Relaxed structures: BaPt5

The amount of La in strained BaPt5 was varied, by putting it in place of one Ba atom in cells of 36 and 24 atoms. In each cell the atoms and the lattice normal to the strained plane relaxed.

BaPt5 (P6/mmm), under -1.5% of biaxial strain in the (0001) plane, relaxed in PBE (VASP):
{"group": "P6/mmm", "cell": {"a": 5.52, "c": 4.406}, "sites": [["Ba", "1a", 0, 0, 0], ["Pt", "2c", "1/3", "2/3", 0], ["Pt", "3g", 0, 0.5, 0.5]]}

BaPt5 (P6/mmm), under -1.5% of biaxial strain in the (0001) plane, relaxed in SCAN (VASP):
{"group": "P6/mmm", "cell": {"a": 5.52, "c": 4.236}, "sites": [["Ba", "1a", 0, 0, 0], ["Pt", "2c", "1/3", "2/3", 0], ["Pt", "3g", 0, 0.5, 0.5]]}

La substituting for Ba in BaPt5 (P6/mmm), under -1.5% of biaxial strain in the (0001) plane, 16.7% La, relaxed in PBE (VASP):
{"group": "P6/mmm", "cell": {"a": 9.561, "c": 8.815}, "sites": [["Ba", "1b", 0, 0, 0.5], ["Ba", "2c", "1/3", "2/3", 0], ["Ba", "2d", "1/3", "2/3", 0.5], ["La", "1a", 0, 0, 0], ["Pt", "6i", 0, 0.5, 0.2463], ["Pt", "6j", 0, 0.3254, 0], ["Pt", "6k", 0, 0.3365, 0.5], ["Pt", "12o", 0.1653, 0.3306, 0.2515]]}

La substituting for Ba in BaPt5 (P6/mmm), under -1.5% of biaxial strain in the (0001) plane, 25% La, relaxed in PBE (VASP):
{"group": "Fmmm", "cell": {"a": 8.806, "b": 11.04, "c": 19.122}, "sites": [["Ba", "4b", 0, 0, 0.5], ["Ba", "8c", 0, 0.25, 0.25], ["La", "4a", 0, 0, 0], ["Pt", "8d", 0.25, 0, 0.25], ["Pt", "8e", 0.25, 0.25, 0], ["Pt", "8i", 0, 0, 0.1633], ["Pt", "8i", 0, 0, 0.3329], ["Pt", "16m", 0, 0.2443, 0.0818], ["Pt", "32p", 0.248, 0.1244, 0.3763]]}

La substituting for Ba in BaPt5 (P6/mmm), under -1.5% of biaxial strain in the (0001) plane, 25% La, relaxed in SCAN (VASP):
{"group": "Fmmm", "cell": {"a": 8.477, "b": 11.04, "c": 19.122}, "sites": [["Ba", "4b", 0, 0, 0.5], ["Ba", "8c", 0, 0.25, 0.25], ["La", "4a", 0, 0, 0], ["Pt", "8d", 0.25, 0, 0.25], ["Pt", "8e", 0.25, 0.25, 0], ["Pt", "8i", 0, 0, 0.1641], ["Pt", "8i", 0, 0, 0.3331], ["Pt", "16m", 0, 0.2458, 0.0821], ["Pt", "32p", 0.2488, 0.124, 0.3769]]}
